Crystal record: Zn3MoN4 (Pmc21)

Zn3MoN4 was built from Zn3MoN4 (Pmn21) by rearranging the Zn and Mo atoms into a pattern of space group Pmc21.

How was it computed?
The geometry is from r2SCAN (VASP, 520 eV cutoff) under symmetry constraints. Values from PBEsol (VASP) and the machine-learned potential PET-OMAD-S follow a separate relaxation.

Computing times, on virtual CPUs of a shared AMD EPYC server
Method | k-points | One run
r2SCAN (VASP) | 4×4×5 | not given
r2SCAN (GPAW) | 4×4×5 | 36 min on 8 CPUs
PBEsol (VASP) | 4×4×5 | not given
PET-OMAD-S | n/a | under 1 s on 1 CPU
One run is the wall time to compute the 16-atom cell from scratch, at fixed geometry with those k-points, plus any analysis of its bands, orbitals and charges, which differs between methods.

Where are the atoms?
The crystal is orthorhombic (Pmc21). Its primitive cell in extended XYZ format, in Å:
16
Lattice="6.5993 0 0 0 5.6469 0 0 0 5.3585" pbc="T T T"
N 4.863 4.602 0.645
N 4.863 0.973 3.324
N 1.901 4.602 0.645
N 1.901 0.973 3.324
N 0.082 1.771 0.626
N 3.382 3.663 3.135
N 0.082 3.804 3.305
N 3.382 1.912 0.455
Zn 1.619 4.716 3.972
Zn 1.619 0.859 1.293
Zn 5.144 4.716 3.972
Zn 5.144 0.859 1.293
Zn 0.082 2.013 4.066
Zn 0.082 3.563 1.387
Mo 3.382 3.71 1.206
Mo 3.382 1.865 3.886

What is known of its stability?
At 0 K, PET-OMAD-S finds no imaginary vibration in a supercell of 32 atoms. In r2SCAN another ordering, of space group Pmn21, lies 147 meV/atom lower.

What does the calculation predict?
Band gap (eV): r2SCAN gives 0.71, PBEsol gives 0.47
Formation energy (eV/atom): r2SCAN gives −0.248, PBEsol gives −0.165, PET-OMAD-S gives −0.171
Volume per atom (Å³): r2SCAN gives 12.48, PBEsol gives 12.27, PET-OMAD-S gives 12.33
Bulk modulus (GPa): PET-OMAD-S gives 118

In r2SCAN the gap is nearly direct; the valence edge is mainly N p and Zn d; the conduction edge is mainly Mo d.